Tetragonal Ge3Te from first principles

Ge3Te was modelled from Sn3Te (P4/mmm) by replacing Sn by Ge.

r2SCAN: meta-GGA DFT (our DFT code), gave the structure
PBEsol: plane-wave DFT (our DFT code), relaxed for itself

Computing times, on virtual CPUs of a shared AMD EPYC server
Method | k-points | One run
r2SCAN (our DFT code) | 9×9×6 | 32 s on 1 CPU
PBEsol (our DFT code) | 9×9×6 | 19 s on 1 CPU
r2SCAN+rVV10 (our DFT code) | 9×9×6 | 21 s on 1 CPU
MS0 (VASP) | 9×9×6 | not given
HSE06 (our DFT code) | 7×7×5 | 38 s on 2 CPUs
RPA@r2SCAN (VASP) | n/a | not given
One run is the wall time to compute the 4-atom cell from scratch, at fixed geometry with those k-points, plus any analysis of its bands, orbitals and charges, which differs between methods. The RPA's time for a cell covers about twenty starts of its program, on the primitive cell and several k-meshes, which count as one run.

The plasma energy is the unscreened one, from the bands' slopes on the Fermi surface, which was sampled on a fine grid of its own, and not on the k-mesh. It is not the plasmon's energy, which is shifted by transitions between bands. Among metals that have been measured, Drude fits to optical data mostly come within 10% of such values for simple and noble metals. They are up to about 40% lower for transition metals and their compounds, and lower still for strongly correlated ones. The mean over directions is a root mean square. The product ρλ of resistivity and mean free path follows from the Fermi surface alone, which was sampled on a fine grid of its own, and not on the k-mesh. It assumes one mean free path λ for all electrons, and gives neither ρ nor λ by itself. The smaller it is, the less resistivity a thin film's or wire's surfaces add. As a guide to real films it is rough: among metals that have been measured, fits to resistivity against thickness match it for some, and are larger for most, at times tenfold. The mean over directions is a harmonic one.

data_Ge3Te
_symmetry_space_group_name_H-M 'P4/mmm'
_symmetry_Int_Tables_number 123
_cell_length_a 3.997
_cell_length_b 3.997
_cell_length_c 5.708
_cell_angle_alpha 90
_cell_angle_beta 90
_cell_angle_gamma 90
loop_
_atom_site_label
_atom_site_fract_x
_atom_site_fract_y
_atom_site_fract_z
Ge1 0 0 0
Ge2 0 0 0.5
Ge3 0.5 0.5 0
Te1 0.5 0.5 0.5

At 0 K, PBEsol finds an imaginary vibration in a supercell of 72 atoms, which may only come from too few k-points. In r2SCAN it is unstable against its elements. The RPA's numerical error is about 5 meV per atom in a crystal with a clear gap and 15 in one without, or at times three times that, so it doesn't resolve smaller differences. In RPA@r2SCAN (VASP), at the r2SCAN geometry, this crystal's formation energy from the elements is 0.315 eV/atom.

Method | Formation energy (eV/atom) | Volume per atom (Å³) | Drude plasma energy (mean over directions), in eV | Resistivity times mean free path, ρλ (mean over directions), in 10⁻¹⁶ Ω m²
r2SCAN | 0.288 | 22.79 | 7.86 | 10.6
PBEsol | 0.149 | 22.27 | 7.98 | 10.1

It has no band gap in r2SCAN, and the states at the Fermi level are mainly Ge p. It has none in HSE06 either.